Relaxed structures: SiGe4C

A uniaxial stress strained SiGe4C along [1-100]. Positive strain is tensile. Indices refer to the conventional cell of the ordered crystal (P3m1). The atoms and the rest of the lattice relaxed, so that the only stress is the imposed one.

SiGe4C (P3m1), relaxed in r2SCAN+SOC (our DFT code):
{"group": "P3m1", "cell": {"a": 3.749, "c": 9.232}, "sites": [["C", "1b", "1/3", "2/3", 0.3371], ["Ge", "1a", 0, 0, 0.2733], ["Ge", "1b", "1/3", "2/3", 0.5524], ["Ge", "1c", "2/3", "1/3", 0.6556], ["Ge", "1c", "2/3", "1/3", 0.919], ["Si", "1a", 0, 0, 0.0126]]}

SiGe4C (P3m1), relaxed in HISS (our DFT code):
{"group": "P3m1", "cell": {"a": 3.717, "c": 9.178}, "sites": [["C", "1b", "1/3", "2/3", 0.3375], ["Ge", "1a", 0, 0, 0.2731], ["Ge", "1b", "1/3", "2/3", 0.553], ["Ge", "1c", "2/3", "1/3", 0.6553], ["Ge", "1c", "2/3", "1/3", 0.9184], ["Si", "1a", 0, 0, 0.0126]]}

SiGe4C (P3m1), relaxed in LDA (CP2K):
{"group": "P3m1", "cell": {"a": 3.688, "c": 9.11}, "sites": [["C", "1b", "1/3", "2/3", 0.3376], ["Ge", "1a", 0, 0, 0.2735], ["Ge", "1b", "1/3", "2/3", 0.5525], ["Ge", "1c", "2/3", "1/3", 0.6551], ["Ge", "1c", "2/3", "1/3", 0.9182], ["Si", "1a", 0, 0, 0.0131]]}

SiGe4C (P3m1), +0.75% uniaxial strain along [1-100], relaxed in r2SCAN (our DFT code):
{"group": "Cm", "cell": {"a": 6.543, "b": 3.74, "c": 9.225, "beta": 90.1}, "sites": [["C", "2a", 0.1663, 0.5, 0.6628], ["Ge", "2a", 0.0006, 0, 0.7267], ["Ge", "2a", 0.1661, 0.5, 0.4474], ["Ge", "2a", 0.3327, 0, 0.0809], ["Ge", "2a", 0.334, 0, 0.3445], ["Si", "2a", 0.0003, 0, 0.9876]]}

SiGe4C (P3m1), +0.75% uniaxial strain along [1-100], relaxed in PBEsol (our DFT code):
{"group": "Cm", "cell": {"a": 6.522, "b": 3.729, "c": 9.237, "beta": 90.12}, "sites": [["C", "2a", 0.1663, 0.5, 0.6642], ["Ge", "2a", 0.0004, 0, 0.7255], ["Ge", "2a", 0.1663, 0.5, 0.4494], ["Ge", "2a", 0.3326, 0, 0.0808], ["Ge", "2a", 0.3341, 0, 0.3439], ["Si", "2a", 0.0002, 0, 0.9863]]}

SiGe4C (P3m1), +0.75% uniaxial strain along [1-100], relaxed in r2SCAN+SOC (our DFT code):
{"group": "Cm", "cell": {"a": 6.542, "b": 3.74, "c": 9.224, "beta": 90.1}, "sites": [["C", "2a", 0.1662, 0.5, 0.6628], ["Ge", "2a", 0.0006, 0, 0.7267], ["Ge", "2a", 0.1662, 0.5, 0.4474], ["Ge", "2a", 0.3327, 0, 0.0809], ["Ge", "2a", 0.334, 0, 0.3446], ["Si", "2a", 0.0003, 0, 0.9877]]}

SiGe4C (P3m1), +0.75% uniaxial strain along [1-100], relaxed in HSE06 (our DFT code):
{"group": "Cm", "cell": {"a": 6.532, "b": 3.734, "c": 9.233, "beta": 90.11}, "sites": [["C", "2a", 0.1664, 0.5, 0.6628], ["Ge", "2a", 0.0006, 0, 0.7267], ["Ge", "2a", 0.1661, 0.5, 0.4473], ["Ge", "2a", 0.3326, 0, 0.081], ["Ge", "2a", 0.3341, 0, 0.3447], ["Si", "2a", 0.0002, 0, 0.9874]]}

SiGe4C (P3m1), +0.75% uniaxial strain along [1-100], relaxed in LDA (CP2K):
{"group": "Cm", "cell": {"a": 6.436, "b": 3.679, "c": 9.101, "beta": 90.1}, "sites": [["C", "2a", 0.1663, 0.5, 0.6624], ["Ge", "2a", 0.0005, 0, 0.7265], ["Ge", "2a", 0.1662, 0.5, 0.4473], ["Ge", "2a", 0.3326, 0, 0.0816], ["Ge", "2a", 0.3341, 0, 0.3451], ["Si", "2a", 0.0003, 0, 0.9871]]}

SiGe4C (P3m1), +1.5% uniaxial strain along [1-100], relaxed in r2SCAN (our DFT code):
{"group": "Cm", "cell": {"a": 6.591, "b": 3.732, "c": 9.216, "beta": 90.19}, "sites": [["C", "2a", 0.1658, 0.5, 0.6628], ["Ge", "2a", 0.0013, 0, 0.7267], ["Ge", "2a", 0.1656, 0.5, 0.4472], ["Ge", "2a", 0.3321, 0, 0.0807], ["Ge", "2a", 0.3347, 0, 0.3447], ["Si", "2a", 0.0006, 0, 0.9879]]}

SiGe4C (P3m1), +1.5% uniaxial strain along [1-100], relaxed in PBEsol (our DFT code):
{"group": "Cm", "cell": {"a": 6.571, "b": 3.72, "c": 9.227, "beta": 90.22}, "sites": [["C", "2a", 0.1659, 0.5, 0.6641], ["Ge", "2a", 0.0009, 0, 0.7255], ["Ge", "2a", 0.1659, 0.5, 0.4492], ["Ge", "2a", 0.3319, 0, 0.0806], ["Ge", "2a", 0.3349, 0, 0.3441], ["Si", "2a", 0.0004, 0, 0.9865]]}

SiGe4C (P3m1), +1.5% uniaxial strain along [1-100], relaxed in r2SCAN+SOC (our DFT code):
{"group": "Cm", "cell": {"a": 6.591, "b": 3.732, "c": 9.215, "beta": 90.19}, "sites": [["C", "2a", 0.1657, 0.5, 0.6628], ["Ge", "2a", 0.0012, 0, 0.7267], ["Ge", "2a", 0.1657, 0.5, 0.4472], ["Ge", "2a", 0.3321, 0, 0.0807], ["Ge", "2a", 0.3347, 0, 0.3447], ["Si", "2a", 0.0006, 0, 0.9879]]}

SiGe4C (P3m1), +1.5% uniaxial strain along [1-100], relaxed in HSE06 (our DFT code):
{"group": "Cm", "cell": {"a": 6.58, "b": 3.726, "c": 9.225, "beta": 90.2}, "sites": [["C", "2a", 0.166, 0.5, 0.6628], ["Ge", "2a", 0.0013, 0, 0.7267], ["Ge", "2a", 0.1656, 0.5, 0.4471], ["Ge", "2a", 0.332, 0, 0.0808], ["Ge", "2a", 0.3348, 0, 0.3449], ["Si", "2a", 0.0004, 0, 0.9877]]}

SiGe4C (P3m1), +1.5% uniaxial strain along [1-100], relaxed in LDA (CP2K):
{"group": "Cm", "cell": {"a": 6.484, "b": 3.671, "c": 9.093, "beta": 90.2}, "sites": [["C", "2a", 0.1657, 0.5, 0.6624], ["Ge", "2a", 0.0011, 0, 0.7265], ["Ge", "2a", 0.1658, 0.5, 0.4471], ["Ge", "2a", 0.332, 0, 0.0814], ["Ge", "2a", 0.3349, 0, 0.3452], ["Si", "2a", 0.0005, 0, 0.9873]]}

SiGe4C (P3m1), +2.25% uniaxial strain along [1-100], relaxed in r2SCAN (our DFT code):
{"group": "Cm", "cell": {"a": 6.64, "b": 3.723, "c": 9.207, "beta": 90.27}, "sites": [["C", "2a", 0.1651, 0.5, 0.6628], ["Ge", "2a", 0.002, 0, 0.7267], ["Ge", "2a", 0.1652, 0.5, 0.447], ["Ge", "2a", 0.3315, 0, 0.0805], ["Ge", "2a", 0.3354, 0, 0.3449], ["Si", "2a", 0.0009, 0, 0.9881]]}

SiGe4C (P3m1), +2.25% uniaxial strain along [1-100], relaxed in PBEsol (our DFT code):
{"group": "Cm", "cell": {"a": 6.619, "b": 3.712, "c": 9.217, "beta": 90.31}, "sites": [["C", "2a", 0.1653, 0.5, 0.6641], ["Ge", "2a", 0.0016, 0, 0.7255], ["Ge", "2a", 0.1656, 0.5, 0.4489], ["Ge", "2a", 0.3312, 0, 0.0804], ["Ge", "2a", 0.3356, 0, 0.3443], ["Si", "2a", 0.0006, 0, 0.9868]]}

SiGe4C (P3m1), +2.25% uniaxial strain along [1-100], relaxed in r2SCAN+SOC (our DFT code):
{"group": "Cm", "cell": {"a": 6.64, "b": 3.724, "c": 9.207, "beta": 90.27}, "sites": [["C", "2a", 0.165, 0.5, 0.6628], ["Ge", "2a", 0.002, 0, 0.7267], ["Ge", "2a", 0.1653, 0.5, 0.447], ["Ge", "2a", 0.3316, 0, 0.0805], ["Ge", "2a", 0.3353, 0, 0.3449], ["Si", "2a", 0.0008, 0, 0.9882]]}

SiGe4C (P3m1), +2.25% uniaxial strain along [1-100], relaxed in HSE06 (our DFT code):
{"group": "Cm", "cell": {"a": 6.629, "b": 3.718, "c": 9.216, "beta": 90.28}, "sites": [["C", "2a", 0.1655, 0.5, 0.6628], ["Ge", "2a", 0.002, 0, 0.7266], ["Ge", "2a", 0.1652, 0.5, 0.447], ["Ge", "2a", 0.3313, 0, 0.0806], ["Ge", "2a", 0.3354, 0, 0.3451], ["Si", "2a", 0.0006, 0, 0.9879]]}

SiGe4C (P3m1), +2.25% uniaxial strain along [1-100], relaxed in HISS (our DFT code):
{"group": "Cm", "cell": {"a": 6.584, "b": 3.695, "c": 9.152, "beta": 90.27}, "sites": [["C", "2a", 0.1655, 0.5, 0.6624], ["Ge", "2a", 0.0021, 0, 0.7269], ["Ge", "2a", 0.1652, 0.5, 0.4464], ["Ge", "2a", 0.3314, 0, 0.081], ["Ge", "2a", 0.3352, 0, 0.3452], ["Si", "2a", 0.0006, 0, 0.9882]]}

SiGe4C (P3m1), +2.25% uniaxial strain along [1-100], relaxed in LDA (CP2K):
{"group": "Cm", "cell": {"a": 6.532, "b": 3.663, "c": 9.084, "beta": 90.28}, "sites": [["C", "2a", 0.1651, 0.5, 0.6624], ["Ge", "2a", 0.0018, 0, 0.7265], ["Ge", "2a", 0.1654, 0.5, 0.447], ["Ge", "2a", 0.3313, 0, 0.0812], ["Ge", "2a", 0.3356, 0, 0.3454], ["Si", "2a", 0.0007, 0, 0.9876]]}

SiGe4C (P3m1), +2.25% uniaxial strain along [1-100], other dimensions held, relaxed in r2SCAN (our DFT code):
{"group": "Cm", "cell": {"a": 6.64, "b": 3.749, "c": 9.234, "beta": 90.0}, "sites": [["C", "2a", 0.1651, 0.5, 0.6625], ["Ge", "2a", 0.0015, 0, 0.7267], ["Ge", "2a", 0.1656, 0.5, 0.447], ["Ge", "2a", 0.3318, 0, 0.0804], ["Ge", "2a", 0.3352, 0, 0.3451], ["Si", "2a", 0.0008, 0, 0.9883]]}

SiGe4C (P3m1), +2.25% uniaxial strain along [1-100], other dimensions held, relaxed in PBEsol (our DFT code):
{"group": "Cm", "cell": {"a": 6.619, "b": 3.738, "c": 9.246, "beta": 90.0}, "sites": [["C", "2a", 0.1654, 0.5, 0.6638], ["Ge", "2a", 0.0011, 0, 0.7255], ["Ge", "2a", 0.166, 0.5, 0.4489], ["Ge", "2a", 0.3315, 0, 0.0804], ["Ge", "2a", 0.3356, 0, 0.3444], ["Si", "2a", 0.0005, 0, 0.987]]}

SiGe4C (P3m1), +2.25% uniaxial strain along [1-100], other dimensions held, relaxed in r2SCAN+SOC (our DFT code):
{"group": "Cm", "cell": {"a": 6.64, "b": 3.749, "c": 9.232, "beta": 90.0}, "sites": [["C", "2a", 0.1651, 0.5, 0.6625], ["Ge", "2a", 0.0015, 0, 0.7267], ["Ge", "2a", 0.1657, 0.5, 0.4469], ["Ge", "2a", 0.3318, 0, 0.0804], ["Ge", "2a", 0.3352, 0, 0.3451], ["Si", "2a", 0.0007, 0, 0.9883]]}

SiGe4C (P3m1), +2.25% uniaxial strain along [1-100], other dimensions held, relaxed in HSE06 (our DFT code):
{"group": "Cm", "cell": {"a": 6.629, "b": 3.743, "c": 9.242, "beta": 90.0}, "sites": [["C", "2a", 0.1655, 0.5, 0.6625], ["Ge", "2a", 0.0015, 0, 0.7267], ["Ge", "2a", 0.1656, 0.5, 0.4469], ["Ge", "2a", 0.3315, 0, 0.0806], ["Ge", "2a", 0.3354, 0, 0.3452], ["Si", "2a", 0.0005, 0, 0.9881]]}

SiGe4C (P3m1), +2.25% uniaxial strain along [1-100], other dimensions held, relaxed in LDA (CP2K):
{"group": "Cm", "cell": {"a": 6.532, "b": 3.688, "c": 9.11, "beta": 90.0}, "sites": [["C", "2a", 0.1652, 0.5, 0.6621], ["Ge", "2a", 0.0013, 0, 0.7265], ["Ge", "2a", 0.1659, 0.5, 0.447], ["Ge", "2a", 0.3316, 0, 0.0812], ["Ge", "2a", 0.3355, 0, 0.3456], ["Si", "2a", 0.0006, 0, 0.9877]]}
